Relaxed structures: AuSn4

One point defect at a time was put into AuSn4: N interstitial; H interstitial. The perfect cell has 30 atoms. Its lattice was held, and the atoms relaxed.

A neutral N interstitial in AuSn4 (C2/c), 30-atom cell, relaxed in PBEsol:
31
Lattice="-6.5232 -6.4904 0 6.5232 -3.2452 5.8822 -6.5232 3.2452 5.8822" pbc="T T T"
Sn -5.383 -4.221 1.516
Sn -1.077 -2.143 1.457
Sn -2.23 -4.271 4.156
Sn -0.997 -7.481 4.303
Sn -5.42 -5.418 4.284
Sn 1.137 -5.388 4.252
Sn -8.626 -4.238 4.301
Sn -4.46 -2.135 4.263
Sn 2.053 -2.061 4.347
Sn -1.119 -1.006 4.265
Sn -5.281 1.138 4.567
Au -3.206 -6.494 5.731
Au -0.065 -3.273 5.733
Au -0.007 -9.634 5.927
Au -6.468 -3.284 5.882
Au -3.179 0.012 5.921
Sn -2.502 -2.449 7.053
Sn -8.653 -2.128 7.244
Sn -1.089 -5.459 7.297
Sn -5.463 -1.056 7.349
Sn -2.252 -8.597 7.383
Sn -7.674 -5.333 7.427
Sn -4.489 -4.654 7.408
Sn 2.116 -4.226 7.369
Sn -10.823 -4.229 7.451
Sn 0.541 -1.298 7.684
N -1.33 -2.01 8.772
Sn -1.081 -3.949 9.932
Sn -4.285 -5.391 10.292
Sn -2.226 -0.824 10.292
Au -3.22 -3.141 11.67

A neutral H interstitial in AuSn4 (C2/c), 30-atom cell, relaxed in PBEsol:
{"group": "C2", "cell": {"a": 14.572, "b": 11.764, "c": 9.202, "beta": 108.69}, "sites": [["Au", "2a", 0, 0.3254, 0], ["Au", "2b", 0, 0.3269, 0.5], ["Au", "4c", 0.1658, 0.8217, 0.8311], ["Au", "4c", 0.1673, 0.8179, 0.3314], ["H", "2a", 0, 0.6957, 0], ["Sn", "4c", 0.0012, 0.9506, 0.8359], ["Sn", "4c", 0.002, 0.6917, 0.337], ["Sn", "4c", 0.0555, 0.1898, 0.2807], ["Sn", "4c", 0.057, 0.4555, 0.7811], ["Sn", "4c", 0.1091, 0.9491, 0.5494], ["Sn", "4c", 0.1379, 0.6829, 0.0625], ["Sn", "4c", 0.1578, 0.1858, 0.9957], ["Sn", "4c", 0.1617, 0.189, 0.6605], ["Sn", "4c", 0.1665, 0.4526, 0.5019], ["Sn", "4c", 0.1686, 0.4438, 0.1757], ["Sn", "4c", 0.2232, 0.9513, 0.1138], ["Sn", "4c", 0.2243, 0.6901, 0.615]]}
